Tetragonal Ti8MoWIr6 from first principles

Ti8MoWIr6 was built from Ti4MoRu3 (P4/mmm) by replacing Ru by Rh, then replacing 50% of the Mo by W in an ordered pattern, then replacing Rh by Ir.

We optimised the atoms and lattice with plane-wave r2SCAN in VASP, keeping the symmetry. For comparison we relaxed it with PBEsol (VASP) and the machine-learned potential MACE-MPA-0.

Computing times, on virtual CPUs of a shared Intel Xeon server
Method | k-points | One run
r2SCAN (VASP) | 7×7×7 | 4.4 min on 16 CPUs
PBEsol (VASP) | 7×7×7 | 3 min on 12 CPUs
MACE-MPA-0 | n/a | under 1 s on 1 CPU
One run is the wall time to compute the 16-atom cell from scratch, at fixed geometry with those k-points, plus any analysis of its bands, orbitals and charges, which differs between methods.

The density of states is a broadened average over interpolated bands, and can be 20% or more from the value at the Fermi level itself.

The crystal is tetragonal (I4/mmm). Its primitive cell in extended XYZ format, in Å:
16
Lattice="-3.1406 3.1406 0 -3.1406 -3.1406 0 3.1406 0 12.2767" pbc="T T T"
Ti 0 0 1.515
Ti -3.141 0 1.515
Ti 0 0 10.762
Ti -3.141 0 10.762
Ti 0 0 4.604
Ti -3.141 0 4.604
Ti 0 0 7.673
Ti -3.141 0 7.673
W -1.57 -1.57 0
Mo -1.57 1.57 0
Ir -1.57 -1.57 6.131
Ir -1.57 1.57 6.146
Ir -1.57 -1.57 3.142
Ir -1.57 1.57 3.147
Ir -1.57 -1.57 9.13
Ir -1.57 1.57 9.135

At 0 K, MACE-MPA-0 finds a vibration that is very soft or unstable.

Property | r2SCAN | PBEsol | MACE-MPA-0
Formation energy (eV/atom) | −0.764 | −0.691 | −0.690
Volume per atom (Å³) | 15.14 | 14.78 | 15.20
Bulk modulus (GPa) | n/a | n/a | 198
Density of states within 0.4 eV of E_F (states/eV per atom) | 0.84 | 0.88 | n/a

It has no band gap in r2SCAN, and the states at the Fermi level are mainly Ti d and Ir d.